Crystal record: Ba2VO4 (I4/mmm)

The starting structure is a calculated one from the Alexandria database (agm002173966).

We optimised the atoms and lattice with plane-wave r2SCAN in VASP, keeping the symmetry. We then ran the hybrid HSE06 (VASP) on the result. For comparison we relaxed it with PBEsol (Quantum ESPRESSO).

Computing times, on virtual CPUs of a shared Intel Xeon server
Method | k-points | One run
r2SCAN (VASP) | 9×9×9 | not given
r2SCAN (GPAW) | 9×9×9 | 12 min on 8 CPUs
PBEsol (Quantum ESPRESSO) | 9×9×9 | not given
MS0 (VASP) | 9×9×9 | not given
r2SCAN (VASP, second run) | 9×9×9 | not given
HSE06 (VASP) | 5×5×5 | not given
sX-LDA (VASP) | 5×5×5 | not given
PBEsol+DMFT (w2dynamics) | 10×10×10 | not given
One run is the wall time to compute the 7-atom cell from scratch, at fixed geometry with those k-points, plus any analysis of its bands, orbitals and charges, which differs between methods. DMFT's k-points and times are for primitive cells, which can have fewer atoms, and one run covers its bands and all the iterations of its loop.

The density of states is a broadened average over interpolated bands, and can be 20% or more from the value at the Fermi level itself. Bulk Ba2VO4 was computed with parallel spins. At its relaxed geometry under PBEsol, one antiparallel start ends about 65 meV per magnetic atom higher, and no other order was tried. That test may not hold for r2SCAN, which finds much larger moments.

{"space_group": "I4/mmm (No. 139)", "abc_angstrom": [4.034, 4.034, 13.049], "angles": [90, 90, 90], "sites": [["O", "4c", 0, 0.5, 0], ["O", "4e", 0, 0, 0.1445], ["V", "2a", 0, 0, 0], ["Ba", "4e", 0, 0, 0.3595]]}

Band gap (eV): r2SCAN gives 0.02, HSE06 gives 2.15, PBEsol gives 0.00
Formation energy (eV/atom): r2SCAN gives −3.000, PBEsol gives −2.774
Spin moment per atom (μB): r2SCAN gives 0.14, HSE06 gives 0.14, PBEsol gives 0.11
Volume per atom (Å³): r2SCAN gives 15.16, PBEsol gives 14.54
Density of states at E_F (states/eV per atom): PBEsol gives 0.40

The r2SCAN gap is so narrow that the bands may be crossed or inverted. sX-LDA typically makes a semiconductor's gap 0.5 eV too narrow. The hybrid sX-LDA in the program VASP disagrees on the band gap, giving 3.02 eV. Dynamical mean-field theory (PBEsol+DMFT in w2dynamics; U = 5.8 eV and J = 0.64 eV on V d; a static U of 8 eV on O p) describes the paramagnet at 600 K. Such results depend on U and J, and some true Mott insulators stay metals. The paramagnet is a bad metal, in which d electrons of V scatter too strongly to form quasiparticles, so it has no mass enhancement. It has unscreened d moments of up to 1.0 μB.

A sample of this composition has been made, with a cell that fits P21/c (Liu et al., 1993).

At 0 K, the machine-learned potential SevenNet-l3i5 finds no imaginary vibration in a supercell of 28 atoms.